Relaxed structures: K2TaBr6

Biaxial strain was applied to K2TaBr6 in the (001) plane. Positive strain is tensile. The atoms and the rest of the lattice relaxed, so that the only stress is the imposed one.

K2TaBr6 (Fm-3m), -1.5% biaxial strain in the (001) plane, relaxed in r2SCAN (VASP):
{"group": "I4/mmm", "cell": {"a": 7.295, "c": 10.646}, "sites": [["Br", "4e", 0, 0, 0.2413], ["Br", "8h", 0.2474, 0.2474, 0], ["K", "4d", 0, 0.5, 0.25], ["Ta", "2a", 0, 0, 0]]}

K2TaBr6 (Fm-3m), -1.5% biaxial strain in the (001) plane, relaxed in PBEsol (VASP):
{"group": "I4/mmm", "cell": {"a": 7.196, "c": 10.494}, "sites": [["Br", "4e", 0, 0, 0.2433], ["Br", "8h", 0.2495, 0.2495, 0], ["K", "4d", 0, 0.5, 0.25], ["Ta", "2a", 0, 0, 0]]}

K2TaBr6 (Fm-3m), -0.75% biaxial strain in the (001) plane, relaxed in r2SCAN (VASP):
{"group": "I4/mmm", "cell": {"a": 7.35, "c": 10.562}, "sites": [["Br", "4e", 0, 0, 0.2428], ["Br", "8h", 0.2459, 0.2459, 0], ["K", "4d", 0, 0.5, 0.25], ["Ta", "2a", 0, 0, 0]]}

K2TaBr6 (Fm-3m), -0.75% biaxial strain in the (001) plane, relaxed in PBEsol (VASP):
{"group": "I4/mmm", "cell": {"a": 7.251, "c": 10.414}, "sites": [["Br", "4e", 0, 0, 0.2448], ["Br", "8h", 0.248, 0.248, 0], ["K", "4d", 0, 0.5, 0.25], ["Ta", "2a", 0, 0, 0]]}

K2TaBr6 (Fm-3m), +0.75% biaxial strain in the (001) plane, relaxed in r2SCAN (VASP):
{"group": "I4/mmm", "cell": {"a": 7.462, "c": 10.387}, "sites": [["Br", "4e", 0, 0, 0.2461], ["Br", "8h", 0.243, 0.243, 0], ["K", "4d", 0, 0.5, 0.25], ["Ta", "2a", 0, 0, 0]]}

K2TaBr6 (Fm-3m), +0.75% biaxial strain in the (001) plane, relaxed in PBEsol (VASP):
{"group": "I4/mmm", "cell": {"a": 7.361, "c": 10.25}, "sites": [["Br", "4e", 0, 0, 0.2481], ["Br", "8h", 0.2449, 0.2449, 0], ["K", "4d", 0, 0.5, 0.25], ["Ta", "2a", 0, 0, 0]]}

K2TaBr6 (Fm-3m), +1.5% biaxial strain in the (001) plane, relaxed in r2SCAN (VASP):
{"group": "I4/mmm", "cell": {"a": 7.517, "c": 10.295}, "sites": [["Br", "4e", 0, 0, 0.2479], ["Br", "8h", 0.2415, 0.2415, 0], ["K", "4d", 0, 0.5, 0.25], ["Ta", "2a", 0, 0, 0]]}

K2TaBr6 (Fm-3m), +1.5% biaxial strain in the (001) plane, relaxed in PBEsol (VASP):
{"group": "I4/mmm", "cell": {"a": 7.416, "c": 10.162}, "sites": [["Br", "4e", 0, 0, 0.2499], ["Br", "8h", 0.2434, 0.2434, 0], ["K", "4d", 0, 0.5, 0.25], ["Ta", "2a", 0, 0, 0]]}

K2TaBr6 (Fm-3m), +1.5% biaxial strain in the (001) plane, other dimensions held, relaxed in r2SCAN (VASP):
{"group": "I4/mmm", "cell": {"a": 7.517, "c": 10.474}, "sites": [["Br", "4e", 0, 0, 0.2444], ["Br", "8h", 0.2415, 0.2415, 0], ["K", "4d", 0, 0.5, 0.25], ["Ta", "2a", 0, 0, 0]]}

K2TaBr6 (Fm-3m), +1.5% biaxial strain in the (001) plane, other dimensions held, relaxed in PBEsol (VASP):
{"group": "I4/mmm", "cell": {"a": 7.416, "c": 10.332}, "sites": [["Br", "4e", 0, 0, 0.2464], ["Br", "8h", 0.2434, 0.2434, 0], ["K", "4d", 0, 0.5, 0.25], ["Ta", "2a", 0, 0, 0]]}
